Relaxed structures: PtGe

A uniaxial stress strained PtGe along [010]. Positive strain is tensile. The atoms and the rest of the lattice relaxed, so that the only stress is the imposed one.

PtGe (Pnma), -2% uniaxial strain along [010], relaxed in PBE (VASP):
{"group": "Pnma", "cell": {"a": 5.88, "b": 3.668, "c": 6.227}, "sites": [["Ge", "4c", 0.1874, 0.25, 0.4159], ["Pt", "4c", 0.0012, 0.75, 0.193]]}

PtGe (Pnma), -1% uniaxial strain along [010], relaxed in PBE (VASP):
{"group": "Pnma", "cell": {"a": 5.854, "b": 3.706, "c": 6.207}, "sites": [["Ge", "4c", 0.1869, 0.25, 0.4142], ["Pt", "4c", 0.0014, 0.75, 0.1929]]}

PtGe (Pnma), +1% uniaxial strain along [010], relaxed in PBE (VASP):
{"group": "Pnma", "cell": {"a": 5.81, "b": 3.781, "c": 6.162}, "sites": [["Ge", "4c", 0.1862, 0.25, 0.4108], ["Pt", "4c", 0.0018, 0.75, 0.1928]]}

PtGe (Pnma), +2% uniaxial strain along [010], relaxed in PBE (VASP):
{"group": "Pnma", "cell": {"a": 5.784, "b": 3.818, "c": 6.144}, "sites": [["Ge", "4c", 0.186, 0.25, 0.4091], ["Pt", "4c", 0.0019, 0.75, 0.1929]]}

PtGe (Pnma), +2% uniaxial strain along [010], other dimensions held, relaxed in PBE (VASP):
{"group": "Pnma", "cell": {"a": 5.832, "b": 3.818, "c": 6.185}, "sites": [["Ge", "4c", 0.1873, 0.25, 0.4099], ["Pt", "4c", 0.0036, 0.75, 0.1937]]}
